Crystal record: La2Ag3Au3Al4 (Amm2)

This crystal was modelled from La2Ag3Cu3Al4 (Amm2; itself made from LaCu3Al2 by substitution) by replacing Cu by Au.

How was it computed?
The geometry is from PBE (VASP, 500 eV cutoff) under symmetry constraints. Values from the machine-learned potential MACE-MPA-0 follow a separate relaxation.

Computing times, on virtual CPUs of a shared server
Method | k-points | One run
PBE (VASP) | 4×7×7 | not given
r2SCAN+D3(BJ) (GPAW) | 4×7×7 | 8.8 min on 8 CPUs
MACE-MPA-0 | n/a | under 1 s on 1 CPU
One run is the wall time to compute the 12-atom cell from scratch, at fixed geometry with those k-points, plus any analysis of its bands, orbitals and charges, which differs between methods.

The density of states is a broadened average over interpolated bands, and can be 20% or more from the value at the Fermi level itself.

What does the calculation predict?
Formation energy (eV/atom): PBE gives −0.531, MACE-MPA-0 gives −0.516
Volume per atom (Å³): PBE gives 20.34, MACE-MPA-0 gives 20.25
Bulk modulus (GPa): MACE-MPA-0 gives 88
Density of states within 0.4 eV of E_F (states/eV per atom): PBE gives 0.44

It has no band gap in PBE.

What is known of its stability?
At 0 K, MACE-MPA-0 finds no imaginary vibration in a supercell of 48 atoms.

Where are the atoms?
data_La2Ag3Au3Al4
_symmetry_space_group_name_H-M 'Amm2'
_symmetry_Int_Tables_number 38
_cell_length_a 8.997
_cell_length_b 5.462
_cell_length_c 9.932
_cell_angle_alpha 90
_cell_angle_beta 90
_cell_angle_gamma 90
loop_
_atom_site_label
_atom_site_fract_x
_atom_site_fract_y
_atom_site_fract_z
Al1 0.5 0.2489 0.2455
Al2 0 0.2471 0.2427
Au1 0.2475 0 0.6868
Au2 0.5 0 0.4965
Ag1 0.2476 0 0.325
Ag2 0 0 0.4968
La1 0.2591 0 0.0034